Relaxed structures: SrGaTaO5

In SrGaTaO5, every O atom was replaced by S or Se. Each began in the structure of SrGaTaO5, and the atoms and the lattice relaxed within its symmetry.

SrGaTaO5 (C2/c), relaxed in r2SCAN (VASP):
{"group": "C2/c", "cell": {"a": 6.925, "b": 9.262, "c": 7.496, "beta": 113.98}, "sites": [["Ga", "4e", 0, 0.3133, 0.25], ["O", "4e", 0, 0.0618, 0.75], ["O", "8f", 0.0963, 0.2007, 0.0996], ["O", "8f", 0.2004, 0.4401, 0.4132], ["Sr", "4e", 0, 0.3302, 0.75], ["Ta", "4a", 0, 0, 0]]}

SrGaTaO5 (C2/c), relaxed in PBEsol (VASP):
{"group": "C2/c", "cell": {"a": 6.917, "b": 9.223, "c": 7.493, "beta": 114.16}, "sites": [["Ga", "4e", 0, 0.3137, 0.25], ["O", "4e", 0, 0.0618, 0.75], ["O", "8f", 0.0964, 0.2017, 0.0991], ["O", "8f", 0.2, 0.4414, 0.4127], ["Sr", "4e", 0, 0.3295, 0.75], ["Ta", "4a", 0, 0, 0]]}

SrGaTaO5 (C2/c), relaxed in mBEEF (VASP):
{"group": "C2/c", "cell": {"a": 6.998, "b": 9.247, "c": 7.522, "beta": 114.84}, "sites": [["Ga", "4e", 0, 0.3152, 0.25], ["O", "4e", 0, 0.0589, 0.75], ["O", "8f", 0.0908, 0.2021, 0.0984], ["O", "8f", 0.2024, 0.4427, 0.4073], ["Sr", "4e", 0, 0.3278, 0.75], ["Ta", "4a", 0, 0, 0]]}

SrGaTaO5 (C2/c), relaxed in vdW-DF-cx (SIESTA):
{"group": "C2/c", "cell": {"a": 6.853, "b": 9.291, "c": 7.47, "beta": 113.17}, "sites": [["Ga", "4e", 0, 0.3134, 0.25], ["O", "4e", 0, 0.0626, 0.75], ["O", "8f", 0.0991, 0.2001, 0.0973], ["O", "8f", 0.1987, 0.4403, 0.421], ["Sr", "4e", 0, 0.3314, 0.75], ["Ta", "4a", 0, 0, 0]]}

SrGaTaS5 (C2/c), unstable to distortion according to a learned potential, relaxed in PBEsol (VASP):
{"group": "C2/c", "cell": {"a": 8.162, "b": 10.785, "c": 9.001, "beta": 113.17}, "sites": [["Ga", "4e", 0, 0.3113, 0.25], ["S", "4e", 0, 0.0691, 0.75], ["S", "8f", 0.1192, 0.2068, 0.1013], ["S", "8f", 0.1948, 0.434, 0.4497], ["Sr", "4e", 0, 0.3477, 0.75], ["Ta", "4a", 0, 0, 0]]}

SrGaTaS5 (C2/c), unstable to distortion according to a learned potential, relaxed in mBEEF (VASP):
{"group": "C2/c", "cell": {"a": 8.335, "b": 11.019, "c": 9.083, "beta": 114.15}, "sites": [["Ga", "4e", 0, 0.308, 0.25], ["S", "4e", 0, 0.0653, 0.75], ["S", "8f", 0.1125, 0.2045, 0.1015], ["S", "8f", 0.1968, 0.4361, 0.4377], ["Sr", "4e", 0, 0.3426, 0.75], ["Ta", "4a", 0, 0, 0]]}

SrGaTaS5 (C2/c), unstable to distortion according to a learned potential, relaxed in vdW-DF-cx (SIESTA):
{"group": "C2/c", "cell": {"a": 8.141, "b": 10.807, "c": 9.004, "beta": 112.33}, "sites": [["Ga", "4e", 0, 0.3112, 0.25], ["S", "4e", 0, 0.0711, 0.75], ["S", "8f", 0.1233, 0.2054, 0.1005], ["S", "8f", 0.1958, 0.4312, 0.4584], ["Sr", "4e", 0, 0.353, 0.75], ["Ta", "4a", 0, 0, 0]]}

SrGaTaSe5 (C2/c), unstable to distortion according to a learned potential, relaxed in PBEsol (VASP):
{"group": "C2/c", "cell": {"a": 8.526, "b": 11.219, "c": 9.43, "beta": 112.84}, "sites": [["Ga", "4e", 0, 0.3119, 0.25], ["Se", "4e", 0, 0.0725, 0.75], ["Se", "8f", 0.1255, 0.2077, 0.1016], ["Se", "8f", 0.1952, 0.4315, 0.4597], ["Sr", "4e", 0, 0.3551, 0.75], ["Ta", "4a", 0, 0, 0]]}

SrGaTaSe5 (C2/c), unstable to distortion according to a learned potential, relaxed in mBEEF (VASP):
{"group": "C2/c", "cell": {"a": 8.718, "b": 11.557, "c": 9.569, "beta": 114.5}, "sites": [["Ga", "4e", 0, 0.302, 0.25], ["Se", "4e", 0, 0.0667, 0.75], ["Se", "8f", 0.1173, 0.2046, 0.0994], ["Se", "8f", 0.1959, 0.4337, 0.4434], ["Sr", "4e", 0, 0.3483, 0.75], ["Ta", "4a", 0, 0, 0]]}

SrGaTaSe5 (C2/c), unstable to distortion according to a learned potential, relaxed in vdW-DF-cx (SIESTA):
{"group": "C2/c", "cell": {"a": 8.534, "b": 11.28, "c": 9.461, "beta": 112.2}, "sites": [["Ga", "4e", 0, 0.3121, 0.25], ["Se", "4e", 0, 0.0741, 0.75], ["Se", "8f", 0.129, 0.2058, 0.1028], ["Se", "8f", 0.1955, 0.4295, 0.465], ["Sr", "4e", 0, 0.3589, 0.75], ["Ta", "4a", 0, 0, 0]]}
